Orthorhombic DyGdAl from first principles

The starting structure is that of Dy2Al (Pnma), with the Dy on one of its sites replaced by Gd.

Method
VASP relaxed the atoms and the lattice in PBE+U, with PBE PAW potentials (Al, Gd, Dy_3), a 520 eV cutoff, Gaussian smearing of 0.1 eV, U = 6 eV on Gd f and 4×5×3 k-points along the computed cell's own vectors. The spins are collinear and spin–orbit coupling is left out, so no moment has an orbital part. An atom's moment is the part within a sphere round it, so the atoms' moments needn't add up to the cell's. In a test, a search of spin orders like the one below ended with antiparallel spins for three in four known antiferromagnets, and with parallel ones for seven in eight ferromagnets.

Computing times, on virtual CPUs of a shared Intel Xeon server
Method | k-points | Work | Runs | Total CPU time
PBE+U (VASP) | 4×5×3 | 1 cell of 12 atoms, relaxed | 6 | 22 h
A total includes any relaxation, mostly from another method's geometry, and further runs for band edges, spin states, other properties or references, whose cells and meshes can differ.

The 4f electrons of Dy are frozen in the core, as in Dy³⁺, so no computed moment includes theirs. By Hund's rules the free ion has 10 μB, from spin and orbit together, and a crystal's field can lower that. The PBE+U formation energy is against the pure elements, each relaxed by the same method, and has no fitted corrections. In a test on known compounds, such values lay typically 0.05 eV per atom from measured enthalpies, and over 0.18 in one case of ten. It doesn't show whether the crystal is stable against other compounds.

Structure
The crystal is orthorhombic (Pnma). Its 12-atom cell in fractional coordinates:
a, b, c = 6.56, 5.169, 9.525 Å; α, β, γ = 90°, 90°, 90°
Al 0.2891 0.25 0.8982
Al 0.7891 0.25 0.6018
Al 0.7109 0.75 0.1018
Al 0.2109 0.75 0.3982
Gd 0.9758 0.25 0.2922
Gd 0.4758 0.25 0.2078
Gd 0.0242 0.75 0.7078
Gd 0.5242 0.75 0.7922
Dy 0.8116 0.25 0.9257
Dy 0.3116 0.25 0.5743
Dy 0.1884 0.75 0.0743
Dy 0.6884 0.75 0.4257

Spin moments in μB, without the 4f electrons of Dy, in the same order of atoms:
PBE+U: −0.03 −0.03 −0.03 −0.03 7.06 7.06 7.06 7.06 0.09 0.09 0.09 0.09

Results
Net spin moment of the 12-atom cell, without the 4f electrons of Dy: PBE+U gives 30.58 μB
Formation energy: PBE+U gives −0.272 eV/atom
Volume: PBE+U gives 26.92 Å³ per atom

In PBE+U the state given has parallel spins, and no gap or one of under 0.1 eV. Its spins started with sizes of 7 μB on Gd. The crystal was first relaxed from a start with parallel spins, and two other patterns of signs were then tried at that geometry. The first state is the one given. The nearest other had antiparallel spins that cancel, and lay within 1 meV per atom of Gd of it, above or below. So small a difference leaves the true order open. The relaxation kept the symmetry of the atoms and their starting spins. Any distortions of under 0.02 Å were then averaged out.